Trigonal Au2PtZn4 from first principles

Au2PtZn4 was derived from Au2CuZn4 (R-3m) by replacing Cu by Pt.

Method
r2SCAN: meta-GGA DFT (our DFT code), gave the structure
PBEsol: plane-wave DFT (our DFT code), relaxed for itself
PET-MAD-S 1.6: machine-learned potential, relaxed for itself

Computing times, on virtual CPUs of a shared Intel Xeon server
Method | k-points | One run
r2SCAN (our DFT code) | 10×10×10 | 3.2 min on 1 CPU
PBEsol (our DFT code) | 10×10×10 | 2 min on 1 CPU
MS-B86bl (VASP) | 10×10×10 | not given
r2SCAN+SOC (our DFT code) | 10×10×10 | 4.5 min on 2 CPUs
HSE06 (our DFT code) | 8×8×8 | 86 s on 8 CPUs
PET-MAD-S 1.6 | n/a | under 1 s on 1 CPU
One run is the wall time to compute the 7-atom cell from scratch, at fixed geometry with those k-points, plus any analysis of its bands, orbitals and charges, which differs between methods.

The resistivity is only the part that phonons cause in a perfect, ordered crystal, by the Boltzmann equation with harmonic phonons and no thermal expansion. In tests, half of 74 compounds measured 1.1 to 2 times r2SCAN's value, or 1.2 to 2.1 times PBEsol's, in part from their defects. A quarter measured more, carbides often several times as much, and a few about a third less than was computed. Spin-orbit coupling is left out, and can matter with Au or Pt: in tests with Ta, W, Re, Ir and Pt, leaving it out put the resistivity 4 to 36% low. The mean over directions is the inverse of the mean conductivity, and is near a polycrystal's value.

Structure
{"space_group": "R-3m (No. 166, hexagonal axes)", "abc_angstrom": [4.318, 4.318, 21.079], "angles": [90, 90, 120], "sites": [["Pt", "3a", 0, 0, 0], ["Zn", "6c", 0, 0, 0.1278], ["Zn", "6c", 0, 0, 0.3772], ["Au", "6c", 0, 0, 0.2487]]}

Stability
At 0 K, r2SCAN finds no imaginary vibration in a supercell of 448 atoms.

Properties
Property | Method and value
Formation energy (eV/atom) | r2SCAN gives −0.334, PBEsol gives −0.294, PET-MAD-S 1.6 gives −0.326
Volume per atom (Å³) | r2SCAN gives 16.21, PBEsol gives 15.93, PET-MAD-S 1.6 gives 16.34
Resistivity from phonons at 300 K (mean over directions), in μΩ cm | r2SCAN gives 10.39, PBEsol gives 9.68
Bulk modulus (GPa) | PBEsol gives 130, PET-MAD-S 1.6 gives 101

It has no band gap in r2SCAN. It has none in HSE06 either.